Monoclinic CsK3Zn2Se4 from first principles

This crystal was built from K2ZnTe2 (Ibam) by replacing Te by Se, then replacing 25% of the K by Rb in an ordered pattern, then replacing Rb by Cs.

Method
The DFT code relaxed the cell in r2SCAN, with the DFT code's soft PAW datasets, plane waves to 500 eV, Gaussian smearing of 0.02 eV. That geometry also served for the hybrid HSE06. A copy was also relaxed with PBEsol.

Computing times, on virtual CPUs of a shared AMD EPYC server
Method | k-points | One run
r2SCAN | 5×5×5 | 2.5 min on 1 CPU
PBEsol | 5×5×5 | 94 s on 1 CPU
r2SCAN+rVV10+SOC | 5×5×5 | 2.2 min on 4 CPUs
RS-DDH | 3×3×3 | 64 s on 2 CPUs
HSE06 | 3×3×3 | 68 s on 2 CPUs
One run is the wall time to compute the 10-atom cell from scratch, at fixed geometry with those k-points, plus any analysis of its bands, orbitals and charges, which differs between methods. One run of RS-DDH leaves out the run for its permittivity. Semilocal runs correct the energies, forces and stresses of HSE06 for a coarse k-mesh, and a single run's time leaves them out.

The HSE06 k-mesh is coarse, which can put its gap about 0.05 eV off.

Structure
The crystal is monoclinic (Cm). Its primitive cell in JSON:
{"lattice_angstrom": [[-3.607, 6.7628, 3.2497], [3.607, -6.7628, 3.2497], [3.5368, 6.7257, -3.2497]], "species": ["Cs", "K", "K", "K", "Zn", "Zn", "Se", "Se", "Se", "Se"], "fractional": [[0.8501, 0.6555, 0.5056], [0.1442, 0.3267, 0.4709], [0.6418, 0.1782, 0.82], [0.3576, 0.8172, 0.1748], [0.7522, 0.7523, 0.0031], [0.2508, 0.2509, 0.0031], [0.592, 0.7074, 0.2994], [0.404, 0.3109, 0.7149], [0.8954, 0.1713, 0.0668], [0.1118, 0.8297, 0.9415]]}

Properties
Property | r2SCAN | HSE06 | PBEsol
Band gap (eV) | 2.68 | 3.09 | 2.12
Formation energy (eV/atom) | −1.221 | n/a | −1.023
Volume per atom (Å³) | 31.31 | n/a | 30.41
Mean static permittivity | 8.6 | n/a | 9.4
Bulk modulus (GPa) | n/a | n/a | 22
Harmonic-mean electron mass (m_e) | 0.263 | 0.255 | 0.236

In r2SCAN the gap is nearly direct; the valence edge is mainly Se p.

Stability
At 0 K, r2SCAN finds no imaginary vibration at the zone centre.